Relaxed structures: PtPdSi2

A uniaxial stress strained PtPdSi2 along [001]. Positive strain is tensile. Indices refer to the conventional cell of the ordered crystal (Pmc21). The atoms and the rest of the lattice relaxed, so that the only stress is the imposed one.

PtPdSi2 (Pmc21), relaxed in rev-vdW-DF2 (CP2K):
{"group": "Pmc2_1", "cell": {"a": 3.567, "b": 6.052, "c": 5.641}, "sites": [["Pd", "2b", 0.5, 0.4458, 0.5003], ["Pt", "2a", 0, 0.0611, 0.5003], ["Si", "2a", 0, 0.3288, 0.1798], ["Si", "2b", 0.5, 0.1677, 0.8196]]}

PtPdSi2 (Pmc21), -2% uniaxial strain along [001], relaxed in r2SCAN (VASP):
{"group": "Pmc2_1", "cell": {"a": 3.562, "b": 6.07, "c": 5.489}, "sites": [["Pd", "2b", 0.5, 0.4459, 0.5], ["Pt", "2a", 0, 0.0617, 0.5009], ["Si", "2a", 0, 0.327, 0.1766], ["Si", "2b", 0.5, 0.1699, 0.8225]]}

PtPdSi2 (Pmc21), -2% uniaxial strain along [001], relaxed in PBEsol (GPAW):
{"group": "Pmc2_1", "cell": {"a": 3.561, "b": 6.035, "c": 5.463}, "sites": [["Pd", "2b", 0.5, 0.4431, 0.4968], ["Pt", "2a", 0, 0.0628, 0.5033], ["Si", "2a", 0, 0.3307, 0.1767], ["Si", "2b", 0.5, 0.1692, 0.8232]]}

PtPdSi2 (Pmc21), -2% uniaxial strain along [001], relaxed in rev-vdW-DF2 (CP2K):
{"group": "Pmc2_1", "cell": {"a": 3.599, "b": 6.076, "c": 5.527}, "sites": [["Pd", "2b", 0.5, 0.4446, 0.4992], ["Pt", "2a", 0, 0.0615, 0.5013], ["Si", "2a", 0, 0.3307, 0.1788], ["Si", "2b", 0.5, 0.1668, 0.8208]]}

PtPdSi2 (Pmc21), -1% uniaxial strain along [001], relaxed in r2SCAN (VASP):
{"group": "Pmc2_1", "cell": {"a": 3.548, "b": 6.056, "c": 5.545}, "sites": [["Pd", "2b", 0.5, 0.4466, 0.5007], ["Pt", "2a", 0, 0.0615, 0.5003], ["Si", "2a", 0, 0.3262, 0.1771], ["Si", "2b", 0.5, 0.1702, 0.8219]]}

PtPdSi2 (Pmc21), -1% uniaxial strain along [001], relaxed in PBEsol (GPAW):
{"group": "Pmc2_1", "cell": {"a": 3.544, "b": 6.024, "c": 5.518}, "sites": [["Pd", "2b", 0.5, 0.4437, 0.4973], ["Pt", "2a", 0, 0.0626, 0.5029], ["Si", "2a", 0, 0.3297, 0.1774], ["Si", "2b", 0.5, 0.1697, 0.8225]]}

PtPdSi2 (Pmc21), -1% uniaxial strain along [001], relaxed in rev-vdW-DF2 (CP2K):
{"group": "Pmc2_1", "cell": {"a": 3.583, "b": 6.065, "c": 5.584}, "sites": [["Pd", "2b", 0.5, 0.4453, 0.4996], ["Pt", "2a", 0, 0.0614, 0.5011], ["Si", "2a", 0, 0.3297, 0.1792], ["Si", "2b", 0.5, 0.1672, 0.8201]]}

PtPdSi2 (Pmc21), +1% uniaxial strain along [001], relaxed in r2SCAN (VASP):
{"group": "Pmc2_1", "cell": {"a": 3.52, "b": 6.031, "c": 5.657}, "sites": [["Pd", "2b", 0.5, 0.4476, 0.5021], ["Pt", "2a", 0, 0.0613, 0.4989], ["Si", "2a", 0, 0.3247, 0.1779], ["Si", "2b", 0.5, 0.1708, 0.8211]]}

PtPdSi2 (Pmc21), +1% uniaxial strain along [001], relaxed in PBEsol (GPAW):
{"group": "Pmc2_1", "cell": {"a": 3.51, "b": 6.003, "c": 5.63}, "sites": [["Pd", "2b", 0.5, 0.4448, 0.4983], ["Pt", "2a", 0, 0.0621, 0.502], ["Si", "2a", 0, 0.3279, 0.1786], ["Si", "2b", 0.5, 0.1708, 0.8211]]}

PtPdSi2 (Pmc21), +1% uniaxial strain along [001], relaxed in rev-vdW-DF2 (CP2K):
{"group": "Pmc2_1", "cell": {"a": 3.552, "b": 6.04, "c": 5.697}, "sites": [["Pd", "2b", 0.5, 0.4463, 0.5008], ["Pt", "2a", 0, 0.061, 0.4999], ["Si", "2a", 0, 0.3279, 0.1803], ["Si", "2b", 0.5, 0.168, 0.819]]}

PtPdSi2 (Pmc21), +2% uniaxial strain along [001], relaxed in r2SCAN (VASP):
{"group": "Pmc2_1", "cell": {"a": 3.505, "b": 6.021, "c": 5.713}, "sites": [["Pd", "2b", 0.5, 0.4482, 0.5031], ["Pt", "2a", 0, 0.0613, 0.4981], ["Si", "2a", 0, 0.3236, 0.1781], ["Si", "2b", 0.5, 0.1712, 0.8207]]}

PtPdSi2 (Pmc21), +2% uniaxial strain along [001], relaxed in PBEsol (GPAW):
{"group": "Pmc2_1", "cell": {"a": 3.494, "b": 5.992, "c": 5.686}, "sites": [["Pd", "2b", 0.5, 0.4454, 0.4988], ["Pt", "2a", 0, 0.0621, 0.5016], ["Si", "2a", 0, 0.3268, 0.1791], ["Si", "2b", 0.5, 0.1712, 0.8205]]}

PtPdSi2 (Pmc21), +2% uniaxial strain along [001], relaxed in rev-vdW-DF2 (CP2K):
{"group": "Pmc2_1", "cell": {"a": 3.537, "b": 6.029, "c": 5.753}, "sites": [["Pd", "2b", 0.5, 0.4469, 0.5015], ["Pt", "2a", 0, 0.0609, 0.4993], ["Si", "2a", 0, 0.3269, 0.1807], ["Si", "2b", 0.5, 0.1684, 0.8185]]}

PtPdSi2 (Pmc21), +2% uniaxial strain along [001], other dimensions held, relaxed in r2SCAN (VASP):
{"group": "Pmc2_1", "cell": {"a": 3.533, "b": 6.045, "c": 5.713}, "sites": [["Pd", "2b", 0.5, 0.4486, 0.5042], ["Pt", "2a", 0, 0.0607, 0.497], ["Si", "2a", 0, 0.3242, 0.1787], ["Si", "2b", 0.5, 0.1704, 0.8202]]}

PtPdSi2 (Pmc21), +2% uniaxial strain along [001], other dimensions held, relaxed in PBEsol (GPAW):
{"group": "Pmc2_1", "cell": {"a": 3.526, "b": 6.015, "c": 5.686}, "sites": [["Pd", "2b", 0.5, 0.4457, 0.4998], ["Pt", "2a", 0, 0.0616, 0.5006], ["Si", "2a", 0, 0.3276, 0.1796], ["Si", "2b", 0.5, 0.1702, 0.82]]}

PtPdSi2 (Pmc21), +2% uniaxial strain along [001], other dimensions held, relaxed in rev-vdW-DF2 (CP2K):
{"group": "Pmc2_1", "cell": {"a": 3.567, "b": 6.052, "c": 5.753}, "sites": [["Pd", "2b", 0.5, 0.4472, 0.5026], ["Pt", "2a", 0, 0.0604, 0.4983], ["Si", "2a", 0, 0.3276, 0.1812], ["Si", "2b", 0.5, 0.1674, 0.8179]]}
